Relaxed structures: BiSb3Te6

One point defect at a time was put into BiSb3Te6: Sb vacancy (site 3 of 3); Sb-on-Te antisite (site 4 of 6). The perfect cell has 30 atoms. Its lattice was held, and the atoms relaxed.

BiSb3Te6 (P1), relaxed in PBE+D3(BJ) (VASP):
30
Lattice="7.4545 -4.2979 0.0038 -2.4797 4.2979 10.0163 -7.4545 -8.5959 -0.0038" pbc="T T T"
Bi -1.25 -10.748 1.957
Sb -4.956 -8.6 1.985
Bi -1.25 -6.45 1.957
Sb -4.956 -4.302 1.985
Sb 2.498 -4.302 1.989
Bi -1.25 -2.152 1.957
Te -2.542 -8.599 3.725
Te -6.16 -6.452 3.693
Te 1.295 -6.452 3.696
Te -2.542 -4.301 3.725
Te 4.912 -4.301 3.729
Te 1.295 -2.154 3.696
Te -7.436 -4.294 6.313
Te 0.019 -4.294 6.317
Te 0.019 0.004 6.317
Te -3.737 -6.443 6.37
Te -3.737 -2.145 6.37
Te 3.718 -2.145 6.374
Sb -1.234 -6.444 7.995
Sb -1.234 -2.146 7.995
Sb -1.234 2.152 7.995
Sb -4.962 -4.295 8.083
Sb -4.962 0.003 8.083
Sb 2.492 0.003 8.086
Te -2.45 -8.595 9.964
Te -2.45 -4.297 9.964
Te -6.242 -2.149 10
Te 1.212 -2.149 10.003
Te -2.45 0.001 9.964
Te 1.212 2.149 10.003

A neutral Sb vacancy (site 3 of 3) in BiSb3Te6 (P1), 30-atom cell, relaxed in PBE+D3(BJ) (VASP):
29
Lattice="7.4545 -4.2979 0.0038 -2.4797 4.2979 10.0163 -7.4545 -8.5959 -0.0038" pbc="T T T"
Te -3.784 -6.463 0.012
Te 3.711 -6.416 0.021
Bi -1.303 -10.79 1.751
Bi -1.211 -6.421 1.901
Sb -4.948 -8.605 1.997
Sb -4.985 -4.323 2.015
Bi -1.21 -2.141 2.014
Sb 2.483 -4.262 2.127
Te -2.535 -8.631 3.708
Te -6.217 -6.447 3.687
Te 1.293 -6.459 3.778
Te -2.542 -4.309 3.765
Te 4.952 -4.256 3.772
Te 1.303 -2.124 3.847
Te -3.774 -6.486 6.307
Te -7.457 -4.338 6.312
Te 0.018 -4.297 6.3
Te -0.008 0.052 6.329
Te -3.714 -2.117 6.366
Te 3.841 -2.129 6.468
Sb -1.238 -6.523 7.911
Sb -1.187 -2.08 7.924
Sb -5.046 -4.336 8.023
Sb 2.46 -0.062 8.003
Sb -4.889 0.093 8.06
Te -2.426 4.238 9.939
Te -2.438 -4.29 9.97
Te -2.421 0.034 9.983
Te 1.104 2.143 9.974

A neutral Sb-on-Te antisite (site 4 of 6) in BiSb3Te6 (P1), 30-atom cell, relaxed in PBE+D3(BJ) (VASP):
30
Lattice="7.4545 -4.2979 0.0038 -2.4797 4.2979 10.0163 -7.4545 -8.5959 -0.0038" pbc="T T T"
Bi -1.264 -6.45 1.906
Sb 2.519 -4.286 1.946
Bi -1.26 -2.136 1.925
Bi -1.181 -10.734 2.055
Sb -4.977 -8.532 2.109
Sb -4.988 -4.357 2.13
Te -2.529 -8.583 3.749
Te 1.292 -6.425 3.677
Te -2.516 -4.291 3.729
Te 4.909 -4.3 3.725
Te 1.291 -2.155 3.686
Sb -6.172 -6.453 3.848
Te -3.755 -6.438 6.337
Te -7.417 -4.318 6.276
Te 0.017 -4.315 6.296
Te -3.74 -2.153 6.347
Te 3.712 -2.151 6.348
Te 0.012 -0.007 6.284
Sb -1.253 -6.468 7.939
Sb -1.243 -2.158 7.963
Sb -1.217 2.147 7.986
Sb -4.95 -4.301 8.106
Sb -4.95 0.01 8.051
Sb 2.467 -0.004 8.136
Te -2.45 -8.584 9.943
Te -6.243 -6.443 9.946
Te -2.451 -0.007 9.941
Te -2.438 -4.31 9.954
Te -6.255 -2.142 9.984
Te 1.212 -2.144 9.968
